Relaxed structures: FePtPdNi5

In FePtPdNi5, every Fe atom was replaced by Mn, Co or Ru. Each began in the structure of FePtPdNi5, and the atoms and the lattice relaxed within its symmetry.

FePtPdNi5 (P4/mmm), spin-polarized, relaxed in LDA (Quantum ESPRESSO):
{"group": "P4/mmm", "cell": {"a": 3.639, "c": 6.863}, "sites": [["Fe", "1b", 0, 0, 0.5], ["Ni", "1d", 0.5, 0.5, 0.5], ["Ni", "4i", 0, 0.5, 0.2695], ["Pd", "1c", 0.5, 0.5, 0], ["Pt", "1a", 0, 0, 0]]}

FePtPdNi5 (P4/mmm), spin-polarized, relaxed in TM (VASP):
{"group": "P4/mmm", "cell": {"a": 3.683, "c": 6.955}, "sites": [["Fe", "1b", 0, 0, 0.5], ["Ni", "1d", 0.5, 0.5, 0.5], ["Ni", "4i", 0, 0.5, 0.2682], ["Pd", "1c", 0.5, 0.5, 0], ["Pt", "1a", 0, 0, 0]]}

MnPtPdNi5 (P4/mmm), spin-polarized, relaxed in LDA (Quantum ESPRESSO):
{"group": "P4/mmm", "cell": {"a": 3.642, "c": 6.853}, "sites": [["Mn", "1b", 0, 0, 0.5], ["Ni", "1d", 0.5, 0.5, 0.5], ["Ni", "4i", 0, 0.5, 0.2687], ["Pd", "1c", 0.5, 0.5, 0], ["Pt", "1a", 0, 0, 0]]}

MnPtPdNi5 (P4/mmm), spin-polarized, relaxed in TM (VASP):
{"group": "P4/mmm", "cell": {"a": 3.689, "c": 7.035}, "sites": [["Mn", "1b", 0, 0, 0.5], ["Ni", "1d", 0.5, 0.5, 0.5], ["Ni", "4i", 0, 0.5, 0.2638], ["Pd", "1c", 0.5, 0.5, 0], ["Pt", "1a", 0, 0, 0]]}

CoPtPdNi5 (P4/mmm), spin-polarized, relaxed in LDA (Quantum ESPRESSO):
{"group": "P4/mmm", "cell": {"a": 3.634, "c": 6.833}, "sites": [["Co", "1b", 0, 0, 0.5], ["Ni", "1d", 0.5, 0.5, 0.5], ["Ni", "4i", 0, 0.5, 0.2703], ["Pd", "1c", 0.5, 0.5, 0], ["Pt", "1a", 0, 0, 0]]}

CoPtPdNi5 (P4/mmm), spin-polarized, relaxed in TM (VASP):
{"group": "P4/mmm", "cell": {"a": 3.699, "c": 6.843}, "sites": [["Co", "1b", 0, 0, 0.5], ["Ni", "1d", 0.5, 0.5, 0.5], ["Ni", "4i", 0, 0.5, 0.2699], ["Pd", "1c", 0.5, 0.5, 0], ["Pt", "1a", 0, 0, 0]]}

RuPtPdNi5 (P4/mmm), relaxed in LDA (Quantum ESPRESSO):
{"group": "P4/mmm", "cell": {"a": 3.639, "c": 7.002}, "sites": [["Ni", "1d", 0.5, 0.5, 0.5], ["Ni", "4i", 0, 0.5, 0.2642], ["Pd", "1c", 0.5, 0.5, 0], ["Pt", "1a", 0, 0, 0], ["Ru", "1b", 0, 0, 0.5]]}

RuPtPdNi5 (P4/mmm), relaxed in TM (VASP):
{"group": "P4/mmm", "cell": {"a": 3.677, "c": 7.089}, "sites": [["Ni", "1d", 0.5, 0.5, 0.5], ["Ni", "4i", 0, 0.5, 0.2631], ["Pd", "1c", 0.5, 0.5, 0], ["Pt", "1a", 0, 0, 0], ["Ru", "1b", 0, 0, 0.5]]}
